Tl4In4ICl3Br4 (I4mm)

Tl4In4ICl3Br4 was built from TlInClBr (P4mm; itself made from TlBr by substitution) by replacing 25% of the Cl by I in an ordered pattern.

How was it computed?
We optimised the atoms and lattice with plane-wave PBE in VASP, keeping the symmetry. We then ran the hybrid PBE0@PBE (GPAW) on the result.

Computing times, on virtual CPUs of a shared Intel Xeon (Granite Rapids) server
Method | k-points | One run
PBE (VASP) | 3×3×3 | not given
PBE0@PBE (GPAW) | 2×2×2 | 3.5 min on 4 CPUs
One run is the wall time to compute the 16-atom cell from scratch, at fixed geometry with those k-points, plus any analysis of its bands, orbitals and charges, which differs between methods.

A machine-learned potential finds that this structure, once disturbed, distorts and gains at least 25 meV per atom. Spin-orbit coupling is left out of the properties listed below, though the crystal holds I and Tl. The formation energy's elemental references include the Br2 molecule and the I2 molecule.

Where are the atoms?
The crystal is tetragonal (I4mm). Its primitive cell in extended XYZ format, in Å:
16
Lattice="0 0 8.0443 0 -8.0443 0 8.2028 4.0221 4.0221" pbc="T T T"
I 2.072 -6.033 2.011
Cl 1.707 -2.011 2.011
Cl 1.707 -6.033 6.033
Cl 1.94 -2.011 6.033
Br 6.02 2.011 10.055
Br 5.879 -2.011 10.055
Br 5.879 2.011 6.033
Br 6.12 -2.011 6.033
In 4.265 -0.052 7.992
In 4.265 -3.97 7.992
In 4.265 -0.052 4.074
In 4.265 -3.97 4.074
Tl 0.209 -0.073 7.971
Tl 0.209 -3.949 7.971
Tl 0.209 -0.073 4.095
Tl 0.209 -3.949 4.095

What is known of its stability?
At 0 K, the machine-learned potential MACE-MPA-0 finds a vibration that is very soft or unstable.

What does the calculation predict?
Property | Method and value
Band gap (eV) | PBE gives 1.68, PBE0@PBE gives 2.94
Formation energy (eV/atom) | PBE gives −0.808
Volume per atom (Å³) | PBE gives 33.18
Harmonic-mean hole mass (m_e) | PBE gives 0.45

In PBE the gap is nearly direct in this ordered cell; the conduction edge is mainly In p and Tl p. Local-orbital LDA in the program CP2K disagrees on the volume per atom, giving 28.01 Å³. RPBE in our DFT code has no result, as it relaxes the crystal to another structure.